Relaxed structures from a DFT study of Fe on Mg's site in MgF2 (P42/mnm)

They can include metastable forms and reference structures, such as a clean host or a free molecule. Learned potentials proposed many of the starting structures, and made any amorphous part.

A periodic cell (F52FeMg25, atomic moments summing to 3.9 μB), relaxed in r2SCAN:
78
Lattice="9.2388 0 -3.0447 0 4.6194 -9.1341 4.6194 9.2388 0" pbc="T T T"
Mg 6.921 6.936 -10.652
F 10.152 8.326 -10.654
F 8.337 10.143 -10.653
F 10.152 12.947 -10.654
F 8.311 5.55 -10.573
Mg 11.538 11.538 -10.641
Fe 0.002 4.619 -9.134
Mg 4.619 4.622 -9.134
Mg 9.24 4.619 -9.107
F 1.415 6.031 -9.136
F 6.004 6.032 -9.128
F 10.646 6.024 -9.13
F 3.22 7.842 -9.135
F 7.828 7.852 -9.128
Mg 4.622 9.243 -9.135
Mg 9.239 9.232 -9.13
F 6.019 10.644 -9.136
F 10.634 10.634 -9.126
F 7.838 12.462 -9.136
F 12.451 12.456 -9.128
F 5.527 3.712 -7.616
F 3.707 5.53 -7.61
F 8.328 5.535 -7.598
Mg 2.323 6.939 -7.6
Mg 6.928 6.931 -7.61
F 5.528 8.332 -7.614
F 10.149 8.325 -7.609
F 8.333 10.144 -7.612
F 3.71 10.151 -7.613
F 12.949 10.154 -7.627
Mg 6.941 11.542 -7.611
Mg 11.545 11.55 -7.606
F 0.932 3.688 -7.528
F 3.237 3.211 -6.086
F 7.827 3.232 -6.091
Mg 4.623 4.619 -6.091
Mg 9.236 4.615 -6.085
F 6.019 6.02 -6.09
F 10.639 6.011 -6.094
F 3.224 7.846 -6.085
F 7.844 7.838 -6.088
Mg 4.627 9.242 -6.093
Mg 9.24 9.239 -6.087
F 6.036 10.625 -6.087
F 10.627 10.646 -6.092
F 12.931 10.169 -4.65
Mg 2.318 2.307 -4.572
Mg 6.922 2.315 -4.567
F 0.914 3.703 -4.552
F 5.53 3.714 -4.566
F 10.153 3.706 -4.565
F 3.713 5.532 -4.569
F 8.335 5.526 -4.565
Mg 2.312 6.929 -4.567
Mg 6.935 6.926 -4.568
Mg 11.54 6.918 -4.578
F 5.535 8.323 -4.581
F 10.156 8.328 -4.568
F 8.336 10.146 -4.562
F 3.229 3.224 -3.052
F 7.859 7.826 -3.05
Mg 4.623 9.239 -3.071
F 1.411 1.402 -3.05
F 6.025 1.395 -3.042
F 7.844 3.213 -3.043
Mg 4.624 4.626 -3.048
Mg 9.24 4.615 -3.043
F 6.035 6.006 -3.05
F 10.642 6.015 -3.043
F 3.217 7.833 -3.048
F 12.448 7.827 -3.042
Mg 9.244 9.236 -3.044
F 5.553 8.308 -1.605
F 3.711 0.911 -1.524
Mg 2.325 2.32 -1.537
F 5.526 3.714 -1.525
F 3.71 5.531 -1.524
Mg 6.942 6.921 -1.526

A periodic cell (F52FeMg25, charge +2, atomic moments summing to 2 μB), relaxed in r2SCAN:
78
Lattice="9.2388 0 -3.0447 0 4.6194 -9.1341 4.6194 9.2388 0" pbc="T T T"
F 8.393 5.484 -10.801
Mg 6.851 7.003 -10.662
F 10.173 8.284 -10.676
F 10.161 12.936 -10.674
F 8.388 10.116 -10.641
Mg 11.486 11.496 -10.575
F 6.064 5.99 -9.168
F 10.63 5.993 -9.176
F 7.868 7.782 -9.166
F 12.46 12.483 -9.162
Mg 4.645 4.611 -9.138
F 1.276 5.863 -9.134
F 3.166 7.806 -9.143
Mg 4.598 9.245 -9.139
Mg 9.272 9.175 -9.12
F 6.025 10.646 -9.142
F 10.646 10.601 -9.081
F 7.832 12.462 -9.145
Mg 9.235 4.619 -9.043
F 5.464 12.99 -7.758
F 5.526 3.698 -7.602
F 3.698 5.54 -7.649
F 8.317 5.514 -7.585
Mg 6.927 6.928 -7.608
F 5.513 8.324 -7.643
F 10.159 8.29 -7.591
F 8.369 10.104 -7.614
F 3.702 10.181 -7.635
F 12.97 10.18 -7.63
Mg 7.017 11.474 -7.638
Mg 11.548 11.551 -7.582
Mg 2.381 6.972 -7.55
F 3.168 3.258 -6.139
Mg 4.603 4.642 -6.104
Mg 9.224 4.598 -6.061
F 6.014 6.024 -6.092
F 10.634 5.985 -6.119
F 7.847 7.834 -6.087
F 3.227 7.873 -6.057
Mg 9.258 9.217 -6.074
Mg 4.639 9.257 -6.117
F 6.007 10.68 -6.14
F 7.855 3.175 -6.037
F 10.693 10.599 -6.04
Mg 2.313 2.308 -4.596
F 5.494 3.753 -4.566
F 3.703 5.567 -4.586
Mg 2.312 6.927 -4.567
Mg 6.932 6.929 -4.573
Mg 11.481 6.886 -4.628
F 5.544 8.345 -4.588
F 8.334 10.158 -4.575
Mg 6.845 2.381 -4.539
F 0.89 3.677 -4.55
F 10.161 3.675 -4.543
F 8.348 5.535 -4.534
F 10.163 8.318 -4.529
F 8.393 0.872 -4.417
F 3.216 3.258 -3.098
Mg 4.59 4.682 -3.059
Mg 4.622 9.241 -3.133
F 1.399 1.376 -3.017
F 6.03 1.393 -3.032
F 7.837 3.211 -3.035
Mg 9.264 4.609 -3.04
F 5.997 6.074 -3.012
F 10.693 6.052 -3.035
F 3.23 7.864 -3.003
F 7.799 7.862 -3.011
F 12.58 8 -3.04
Mg 9.216 9.246 -3.039
Mg 2.378 2.363 -1.605
F 3.696 0.917 -1.504
F 5.474 3.742 -1.538
F 3.69 5.574 -1.5
Mg 7.011 6.853 -1.514
F 5.463 8.374 -1.377
Fe 4.621 9.238 -0.001

A periodic cell (F52FeMg25, charge +2, atomic moments summing to 3.9 μB), relaxed in r2SCAN:
78
Lattice="9.2388 0 -3.0447 0 4.6194 -9.1341 4.6194 9.2388 0" pbc="T T T"
F 8.355 5.5 -10.739
Mg 6.859 6.993 -10.658
F 10.177 8.29 -10.675
F 10.175 12.946 -10.675
F 8.383 10.115 -10.638
Mg 11.479 11.486 -10.567
F 6.046 6.004 -9.158
F 10.63 6.005 -9.176
F 7.862 7.788 -9.159
F 12.465 12.469 -9.161
Mg 4.645 4.612 -9.137
F 1.263 5.885 -9.137
F 3.172 7.799 -9.144
Mg 4.603 9.248 -9.141
Mg 9.265 9.175 -9.115
F 10.634 10.603 -9.073
F 6.013 10.661 -9.143
F 7.836 12.464 -9.147
Mg 9.236 4.62 -9.045
F 5.504 12.981 -7.71
F 5.529 3.702 -7.606
F 3.684 5.53 -7.649
F 8.31 5.51 -7.589
Mg 6.925 6.931 -7.604
F 5.512 8.33 -7.644
F 10.163 8.295 -7.59
F 8.36 10.104 -7.613
F 3.697 10.176 -7.636
F 12.967 10.175 -7.63
Mg 7.012 11.485 -7.635
Mg 11.549 11.55 -7.58
Mg 2.389 6.982 -7.542
F 3.183 3.251 -6.131
Mg 4.607 4.64 -6.103
Mg 9.22 4.598 -6.064
F 6.01 6.027 -6.091
F 10.629 5.982 -6.128
F 7.853 7.83 -6.087
Mg 9.255 9.217 -6.075
Mg 4.644 9.259 -6.114
F 6.007 10.682 -6.137
F 7.856 3.175 -6.042
F 3.235 7.874 -6.049
F 10.68 10.606 -6.047
Mg 2.314 2.307 -4.598
F 5.502 3.753 -4.565
F 3.7 5.562 -4.588
Mg 2.312 6.928 -4.567
Mg 6.938 6.927 -4.574
Mg 11.474 6.875 -4.636
F 5.554 8.347 -4.589
F 8.333 10.155 -4.572
F 8.36 0.877 -4.468
Mg 6.851 2.373 -4.543
F 0.895 3.682 -4.549
F 10.165 3.681 -4.542
F 8.351 5.527 -4.534
F 10.179 8.327 -4.529
F 3.228 3.255 -3.105
Mg 4.598 4.683 -3.063
Mg 4.627 9.238 -3.133
F 1.398 1.388 -3.017
F 6.026 1.394 -3.031
F 7.849 3.197 -3.036
Mg 9.26 4.609 -3.037
F 6.002 6.069 -3.02
F 10.691 6.058 -3.034
F 3.233 7.852 -3.002
F 7.818 7.852 -3.019
F 12.601 7.974 -3.041
Mg 9.218 9.246 -3.041
Mg 2.384 2.371 -1.612
F 3.688 0.912 -1.503
F 5.479 3.743 -1.54
F 3.686 5.567 -1.503
Mg 7.004 6.864 -1.52
F 5.509 8.359 -1.44
Fe 0.003 0.001 0

A periodic cell (F52FeMg25, charge -2, atomic moments summing to 2.6 μB), relaxed in r2SCAN:
78
Lattice="9.2388 0 -3.0447 0 4.6194 -9.1341 4.6194 9.2388 0" pbc="T T T"
F 8.333 10.141 -10.656
Mg 6.922 6.934 -10.645
F 10.145 8.332 -10.638
Mg 11.548 11.549 -10.646
F 10.148 12.954 -10.638
F 8.264 5.612 -10.407
Mg 4.599 4.631 -9.133
Mg 9.24 4.622 -9.11
F 10.652 6.037 -9.103
F 1.493 6.107 -9.131
F 5.959 6.059 -9.11
F 3.247 7.866 -9.135
F 7.797 7.897 -9.107
Mg 9.232 9.242 -9.13
Mg 4.627 9.257 -9.135
F 6.04 10.628 -9.134
F 10.628 10.636 -9.129
F 7.857 12.443 -9.135
F 12.448 12.448 -9.107
F 5.53 3.723 -7.626
F 3.712 5.526 -7.588
F 8.329 5.545 -7.578
Mg 2.312 6.931 -7.603
Mg 6.924 6.932 -7.613
F 5.527 8.333 -7.607
F 10.146 8.334 -7.609
F 3.713 10.148 -7.603
F 8.327 10.149 -7.611
F 12.945 10.149 -7.645
Mg 11.544 11.548 -7.608
Mg 6.934 11.552 -7.605
F 0.994 3.656 -7.368
F 3.284 3.177 -6.065
F 7.801 3.268 -6.107
Mg 4.632 4.611 -6.088
Mg 9.238 4.616 -6.083
F 6.024 6.015 -6.087
F 10.638 6.013 -6.091
F 3.226 7.844 -6.088
F 7.84 7.841 -6.091
Mg 4.626 9.241 -6.095
Mg 9.231 9.246 -6.09
F 6.061 10.591 -6.071
F 10.577 10.68 -6.113
F 12.868 10.203 -4.815
Mg 2.32 2.309 -4.569
Mg 6.928 2.306 -4.574
F 5.535 3.71 -4.566
F 10.149 3.709 -4.575
F 3.717 5.524 -4.569
F 8.336 5.524 -4.571
Mg 2.312 6.928 -4.567
Mg 6.94 6.926 -4.565
Mg 11.552 6.925 -4.575
F 5.534 8.312 -4.6
F 10.152 8.331 -4.59
F 8.333 10.135 -4.553
F 0.918 3.707 -4.534
F 1.416 1.409 -3.071
F 6.065 5.962 -3.071
F 3.212 7.82 -3.075
F 7.904 7.799 -3.069
Mg 4.626 9.234 -3.068
Fe 9.236 0.004 -3.044
F 6.006 1.415 -3.043
F 3.235 3.221 -3.048
F 7.823 3.231 -3.044
Mg 4.631 4.616 -3.048
Mg 9.236 4.6 -3.043
F 10.617 5.991 -3.043
F 12.37 7.749 -3.047
Mg 9.263 9.226 -3.046
F 5.599 8.248 -1.766
F 3.716 0.904 -1.541
Mg 2.315 2.307 -1.532
F 5.53 3.717 -1.522
F 3.718 5.525 -1.539
Mg 6.94 6.925 -1.533

A periodic cell (F52FeMg25, charge -2, atomic moments summing to 3.3 μB), relaxed in r2SCAN:
78
Lattice="9.2388 0 -3.0447 0 4.6194 -9.1341 4.6194 9.2388 0" pbc="T T T"
F 8.332 10.144 -10.657
Mg 11.552 11.554 -10.653
Mg 6.928 6.931 -10.646
F 10.151 8.339 -10.635
F 10.146 12.951 -10.638
F 8.285 5.618 -10.416
Mg 4.6 4.632 -9.133
Mg 9.24 4.624 -9.103
F 10.655 6.038 -9.1
F 1.499 6.109 -9.114
F 5.968 6.054 -9.111
F 3.249 7.867 -9.133
F 7.801 7.895 -9.106
Mg 9.231 9.245 -9.131
Mg 4.627 9.261 -9.136
F 6.043 10.625 -9.132
F 10.63 10.639 -9.132
F 7.86 12.443 -9.136
F 12.449 12.451 -9.107
F 5.529 3.722 -7.623
F 3.721 5.534 -7.585
F 8.328 5.545 -7.574
Mg 2.319 6.939 -7.596
Mg 6.924 6.932 -7.613
F 5.526 8.332 -7.607
F 10.145 8.334 -7.61
F 3.712 10.148 -7.602
F 8.328 10.151 -7.61
F 12.944 10.151 -7.646
Mg 11.543 11.55 -7.61
Mg 6.934 11.558 -7.606
F 1.003 3.675 -7.37
F 3.282 3.181 -6.063
F 7.803 3.261 -6.105
Mg 4.632 4.612 -6.087
Mg 9.236 4.612 -6.082
F 6.025 6.016 -6.087
F 10.634 6.01 -6.096
F 3.229 7.848 -6.082
F 7.838 7.842 -6.092
Mg 4.628 9.245 -6.096
Mg 9.231 9.246 -6.091
F 6.06 10.597 -6.073
F 10.58 10.677 -6.115
F 12.858 10.183 -4.81
Mg 2.32 2.307 -4.567
Mg 6.929 2.3 -4.573
F 5.535 3.706 -4.568
F 10.151 3.709 -4.575
F 3.718 5.523 -4.569
F 8.336 5.525 -4.571
Mg 2.312 6.929 -4.567
Mg 6.939 6.925 -4.565
Mg 11.545 6.918 -4.582
F 5.535 8.312 -4.604
F 10.143 8.324 -4.593
F 8.334 10.135 -4.555
F 0.919 3.706 -4.532
F 1.415 1.406 -3.071
F 6.062 5.964 -3.072
F 12.365 7.747 -3.064
F 3.209 7.819 -3.078
F 7.895 7.804 -3.067
Mg 4.623 9.232 -3.075
Fe 9.239 0.002 -3.044
F 6.003 1.415 -3.043
F 3.233 3.219 -3.046
F 7.82 3.233 -3.047
Mg 4.632 4.612 -3.048
Mg 9.236 4.597 -3.042
F 10.614 5.99 -3.045
Mg 9.263 9.226 -3.046
F 5.578 8.241 -1.759
F 3.718 0.907 -1.541
Mg 2.311 2.303 -1.525
F 5.531 3.714 -1.521
F 3.712 5.518 -1.543
Mg 6.934 6.927 -1.532

A periodic cell (F52FeMg25, charge -1, atomic moments summing to 3 μB), relaxed in r2SCAN:
78
Lattice="9.2388 0 -3.0447 0 4.6194 -9.1341 4.6194 9.2388 0" pbc="T T T"
F 8.334 10.147 -10.655
Mg 6.924 6.923 -10.647
F 10.147 8.334 -10.639
Mg 11.542 11.545 -10.637
F 10.137 12.945 -10.636
F 8.25 5.579 -10.421
F 1.498 6.106 -9.152
Fe 0.003 4.619 -9.134
Mg 4.599 4.63 -9.132
Mg 9.233 4.619 -9.105
F 10.65 6.031 -9.103
F 5.962 6.053 -9.107
F 3.243 7.865 -9.135
F 7.803 7.884 -9.111
Mg 9.227 9.239 -9.13
Mg 4.628 9.256 -9.136
F 6.04 10.623 -9.139
F 10.626 10.629 -9.123
F 7.856 12.445 -9.129
F 12.44 12.444 -9.097
F 5.524 3.717 -7.62
F 3.714 5.531 -7.589
F 8.332 5.546 -7.575
Mg 2.304 6.925 -7.609
Mg 6.924 6.93 -7.612
F 5.527 8.33 -7.61
F 10.144 8.331 -7.61
F 3.705 10.139 -7.604
F 8.326 10.149 -7.61
F 12.945 10.147 -7.646
Mg 11.541 11.546 -7.602
Mg 6.925 11.553 -7.607
F 0.956 3.635 -7.377
F 3.271 3.19 -6.072
F 7.803 3.27 -6.107
Mg 4.63 4.613 -6.088
Mg 9.239 4.62 -6.079
F 6.023 6.016 -6.087
F 10.641 6.017 -6.086
F 3.222 7.841 -6.092
F 7.84 7.841 -6.092
Mg 4.624 9.238 -6.1
Mg 9.232 9.245 -6.09
F 6.059 10.588 -6.072
F 10.592 10.668 -6.106
F 12.907 10.222 -4.801
Mg 2.322 2.311 -4.576
Mg 6.938 2.305 -4.571
F 5.537 3.708 -4.569
F 10.157 3.718 -4.575
F 3.72 5.527 -4.568
F 8.336 5.527 -4.568
Mg 2.312 6.929 -4.567
Mg 6.939 6.927 -4.566
Mg 11.559 6.933 -4.569
F 5.531 8.312 -4.604
F 10.149 8.326 -4.589
F 8.339 10.14 -4.558
F 0.918 3.71 -4.532
F 1.423 1.414 -3.081
F 3.237 3.228 -3.055
F 6.059 5.974 -3.068
F 3.212 7.827 -3.075
F 7.901 7.804 -3.071
Mg 4.629 9.239 -3.073
F 6.007 1.412 -3.049
F 7.822 3.235 -3.039
Mg 4.636 4.618 -3.048
Mg 9.235 4.602 -3.042
F 10.62 5.993 -3.043
F 12.366 7.752 -3.026
Mg 9.264 9.228 -3.046
F 5.613 8.279 -1.757
F 3.726 0.913 -1.542
Mg 2.321 2.313 -1.541
F 5.529 3.711 -1.523
F 3.716 5.524 -1.539
Mg 6.939 6.934 -1.531

A periodic cell (F52FeMg25, charge +1, atomic moments summing to 4.9 μB), relaxed in r2SCAN:
78
Lattice="9.2388 0 -3.0447 0 4.6194 -9.1341 4.6194 9.2388 0" pbc="T T T"
F 8.345 5.515 -10.698
Mg 6.89 6.968 -10.656
F 10.163 8.31 -10.664
F 10.157 12.944 -10.664
F 8.352 10.124 -10.647
Mg 11.518 11.519 -10.628
F 10.636 6.008 -9.157
F 12.461 12.469 -9.152
Fe 0.002 4.619 -9.134
Mg 4.633 4.616 -9.136
Mg 9.242 4.617 -9.076
F 1.377 5.99 -9.136
F 6.039 6.01 -9.147
F 3.211 7.833 -9.137
F 7.855 7.81 -9.146
Mg 4.614 9.248 -9.137
Mg 9.259 9.206 -9.126
F 10.64 10.626 -9.114
F 6.016 10.657 -9.136
F 7.832 12.464 -9.139
F 0.899 3.722 -7.655
F 5.529 3.705 -7.609
F 3.704 5.532 -7.63
F 8.323 5.522 -7.598
Mg 6.929 6.931 -7.607
Mg 2.349 6.954 -7.588
F 5.53 8.334 -7.628
F 10.159 8.313 -7.601
F 8.348 10.124 -7.614
F 3.708 10.162 -7.621
F 12.957 10.164 -7.626
Mg 6.977 11.511 -7.617
Mg 11.548 11.552 -7.602
F 3.201 3.236 -6.106
F 7.849 3.198 -6.07
Mg 4.613 4.631 -6.097
Mg 9.232 4.611 -6.073
F 6.015 6.023 -6.091
F 10.636 6.006 -6.103
F 7.848 7.834 -6.087
F 3.227 7.851 -6.075
Mg 4.631 9.246 -6.105
Mg 9.25 9.227 -6.081
F 10.662 10.621 -6.072
F 6.014 10.66 -6.108
Mg 2.315 2.306 -4.576
Mg 6.885 2.347 -4.561
F 0.906 3.694 -4.553
F 5.514 3.733 -4.565
F 10.156 3.695 -4.557
F 3.704 5.544 -4.577
F 8.333 5.523 -4.55
Mg 2.312 6.929 -4.567
Mg 6.934 6.926 -4.571
Mg 11.514 6.904 -4.59
F 5.541 8.336 -4.58
F 8.334 10.152 -4.569
F 8.344 0.897 -4.523
F 10.159 8.326 -4.549
F 3.223 3.231 -3.065
Mg 4.604 4.651 -3.052
Mg 4.621 9.24 -3.102
F 1.402 1.388 -3.026
F 6.03 1.395 -3.039
F 7.847 3.2 -3.042
Mg 9.249 4.61 -3.042
F 6.007 6.047 -3.031
F 10.652 6.024 -3.041
F 3.228 7.849 -3.021
F 7.825 7.847 -3.032
F 12.486 7.867 -3.042
Mg 9.23 9.242 -3.042
Mg 2.346 2.338 -1.55
F 3.707 0.914 -1.515
F 5.511 3.733 -1.531
F 3.7 5.547 -1.514
Mg 6.973 6.89 -1.522
F 5.517 8.343 -1.48

A periodic cell (F52FeMg25, charge +3, atomic moments summing to 2.9 μB), relaxed in r2SCAN:
78
Lattice="9.2388 0 -3.0447 0 4.6194 -9.1341 4.6194 9.2388 0" pbc="T T T"
Fe 9.237 4.621 -12.176
F 8.39 5.476 -10.843
Mg 6.821 7.03 -10.666
F 10.188 8.276 -10.677
F 10.169 12.942 -10.677
F 8.398 10.089 -10.633
Mg 11.465 11.481 -10.565
F 6.066 5.995 -9.173
F 10.621 5.991 -9.189
F 7.878 7.758 -9.174
F 12.467 12.486 -9.174
Mg 4.65 4.612 -9.141
F 1.268 5.872 -9.139
F 3.179 7.803 -9.144
Mg 9.284 9.15 -9.118
Mg 4.586 9.261 -9.143
F 10.634 10.601 -9.061
F 6.02 10.658 -9.141
F 7.844 12.453 -9.145
Mg 9.235 4.618 -9.017
F 5.473 13.001 -7.8
F 3.691 5.533 -7.656
F 5.518 8.333 -7.653
F 5.534 3.706 -7.599
F 8.302 5.504 -7.571
Mg 6.926 6.93 -7.611
F 10.167 8.284 -7.581
F 8.373 10.073 -7.614
F 3.692 10.182 -7.637
F 12.97 10.184 -7.639
Mg 7.046 11.45 -7.641
Mg 11.553 11.555 -7.579
Mg 2.402 6.983 -7.545
F 5.999 10.696 -6.152
F 3.167 3.255 -6.146
Mg 4.591 4.644 -6.11
Mg 9.221 4.59 -6.051
F 6.005 6.033 -6.093
F 10.625 5.981 -6.133
F 7.857 7.825 -6.084
Mg 9.27 9.213 -6.068
Mg 4.64 9.267 -6.127
F 7.862 3.16 -6.025
F 3.235 7.876 -6.045
F 10.694 10.602 -6.032
Mg 2.308 2.302 -4.599
F 5.489 3.784 -4.564
F 3.694 5.574 -4.597
Mg 2.311 6.929 -4.567
Mg 6.935 6.927 -4.566
Mg 11.458 6.874 -4.633
F 5.56 8.353 -4.607
F 8.327 10.151 -4.579
Mg 6.816 2.407 -4.537
F 0.891 3.673 -4.539
F 10.169 3.675 -4.541
F 8.343 5.524 -4.525
F 10.17 8.324 -4.522
F 8.389 0.855 -4.379
Mg 4.626 9.239 -3.163
F 3.227 3.256 -3.117
Mg 4.577 4.708 -3.06
F 1.394 1.371 -3.003
F 6.017 1.404 -3.033
F 7.841 3.201 -3.037
Mg 9.275 4.597 -3.035
F 5.982 6.1 -3.003
F 10.682 6.055 -3.033
F 3.241 7.865 -2.988
F 7.794 7.863 -3.004
F 12.593 7.985 -3.04
Mg 9.211 9.245 -3.037
Mg 2.396 2.377 -1.613
F 3.692 0.916 -1.501
F 5.463 3.768 -1.545
F 3.674 5.582 -1.501
Mg 7.04 6.827 -1.512
F 5.47 8.383 -1.333

A periodic cell (F52FeMg25, charge +3, atomic moments summing to 1 μB), relaxed in r2SCAN:
78
Lattice="9.2388 0 -3.0447 0 4.6194 -9.1341 4.6194 9.2388 0" pbc="T T T"
F 8.39 5.48 -10.805
Mg 6.859 6.997 -10.671
F 10.173 8.29 -10.672
F 10.171 12.946 -10.673
F 8.383 10.119 -10.641
Mg 11.486 11.498 -10.577
F 6.063 5.993 -9.165
F 10.629 6 -9.17
F 7.868 7.779 -9.164
F 12.462 12.478 -9.157
Mg 4.642 4.613 -9.141
Mg 9.235 4.62 -9.058
F 1.273 5.874 -9.136
F 3.174 7.798 -9.141
Mg 4.592 9.243 -9.139
Mg 9.264 9.18 -9.124
F 6.016 10.643 -9.139
F 10.634 10.609 -9.071
F 7.837 12.461 -9.139
F 5.469 12.998 -7.759
F 5.534 3.707 -7.6
F 3.691 5.532 -7.642
F 8.311 5.514 -7.586
Mg 6.925 6.928 -7.615
Mg 2.374 6.971 -7.552
F 5.515 8.321 -7.633
F 10.158 8.296 -7.59
F 8.355 10.102 -7.608
F 3.697 10.176 -7.63
F 12.965 10.173 -7.621
Mg 6.998 11.482 -7.64
Mg 11.556 11.556 -7.583
F 3.173 3.248 -6.134
Mg 4.596 4.631 -6.104
Mg 9.231 4.596 -6.065
F 6.01 6.024 -6.09
F 10.632 5.988 -6.125
F 7.851 7.834 -6.088
F 3.23 7.869 -6.053
Mg 9.265 9.226 -6.074
Mg 4.63 9.261 -6.113
F 5.997 10.682 -6.137
F 7.865 3.174 -6.041
F 10.688 10.609 -6.043
Mg 2.304 2.3 -4.595
F 0.896 3.684 -4.557
F 5.506 3.756 -4.569
F 3.703 5.561 -4.588
Mg 2.311 6.929 -4.567
Mg 6.936 6.929 -4.562
Mg 11.487 6.886 -4.625
F 5.55 8.343 -4.591
F 8.327 10.15 -4.578
Mg 6.862 2.376 -4.538
F 10.164 3.681 -4.548
F 8.347 5.536 -4.545
F 10.17 8.325 -4.536
F 8.39 0.861 -4.418
F 3.227 3.248 -3.107
Mg 4.597 4.678 -3.054
Mg 4.626 9.237 -3.118
F 1.399 1.38 -3.021
F 6.023 1.397 -3.039
F 7.846 3.214 -3.039
Mg 9.269 4.614 -3.039
F 5.993 6.078 -3.014
F 10.688 6.059 -3.037
F 3.232 7.858 -3.008
F 7.799 7.864 -3.013
F 12.586 7.984 -3.041
Mg 9.219 9.244 -3.038
Mg 2.375 2.36 -1.601
F 3.69 0.911 -1.506
F 5.478 3.738 -1.537
F 3.688 5.568 -1.506
Mg 7.002 6.86 -1.507
F 5.47 8.376 -1.373
Fe 4.621 9.237 -0.001

A periodic cell (F52FeMg25, charge -1, atomic moments summing to 3 μB), relaxed in r2SCAN:
78
Lattice="9.2388 0 -3.0447 0 4.6194 -9.1341 4.6194 9.2388 0" pbc="T T T"
Mg 6.956 6.904 -10.631
F 10.167 8.33 -10.62
F 8.348 10.126 -10.639
Mg 11.568 11.544 -10.642
F 10.158 12.937 -10.624
F 8.316 5.584 -10.444
Mg 4.617 4.615 -9.111
Mg 9.246 4.624 -9.08
F 5.998 6.026 -9.096
F 10.661 6.036 -9.08
F 1.502 6.09 -9.084
F 3.256 7.849 -9.114
F 7.823 7.869 -9.091
Mg 4.64 9.238 -9.122
Mg 9.248 9.23 -9.113
F 6.062 10.597 -9.103
F 10.645 10.627 -9.118
F 7.875 12.427 -9.124
F 12.461 12.444 -9.096
Fe 4.742 13.74 -9.116
F 5.543 3.702 -7.602
F 3.736 5.52 -7.566
F 8.337 5.532 -7.553
Mg 2.331 6.927 -7.574
Mg 6.936 6.92 -7.592
F 5.534 8.31 -7.591
F 10.153 8.316 -7.593
F 3.728 10.135 -7.59
F 8.349 10.138 -7.593
F 12.959 10.146 -7.633
Mg 6.959 11.542 -7.582
Mg 11.556 11.537 -7.595
F 1.057 3.684 -7.314
F 7.821 3.24 -6.085
Mg 4.648 4.595 -6.065
Mg 9.249 4.598 -6.061
F 6.039 5.999 -6.067
F 10.65 5.988 -6.076
F 3.242 7.834 -6.064
F 7.845 7.833 -6.071
Mg 4.642 9.23 -6.08
Mg 9.248 9.228 -6.071
F 6.075 10.578 -6.057
F 10.612 10.646 -6.095
F 3.312 3.155 -6.037
F 12.897 10.166 -4.748
Mg 6.952 2.275 -4.551
F 10.162 3.691 -4.553
F 8.355 5.517 -4.551
Mg 11.561 6.906 -4.568
F 5.54 8.298 -4.584
F 10.144 8.301 -4.565
Mg 2.331 2.291 -4.549
F 0.929 3.689 -4.509
F 5.552 3.681 -4.549
F 3.733 5.506 -4.546
Mg 2.322 6.911 -4.548
Mg 6.948 6.913 -4.545
F 8.349 10.12 -4.535
F 6.089 5.926 -3.06
F 12.383 7.745 -3.054
F 3.19 7.824 -3.068
Mg 4.613 9.227 -3.059
F 1.43 1.377 -3.046
F 6.022 1.391 -3.022
F 3.242 3.198 -3.022
F 7.84 3.214 -3.027
Mg 4.65 4.585 -3.029
Mg 9.249 4.587 -3.024
F 10.634 5.979 -3.03
F 7.884 7.801 -3.035
Mg 9.27 9.213 -3.024
F 5.521 8.144 -1.775
F 3.729 0.893 -1.513
Mg 2.317 2.286 -1.501
F 5.547 3.687 -1.5
F 3.732 5.504 -1.528
Mg 6.941 6.897 -1.51
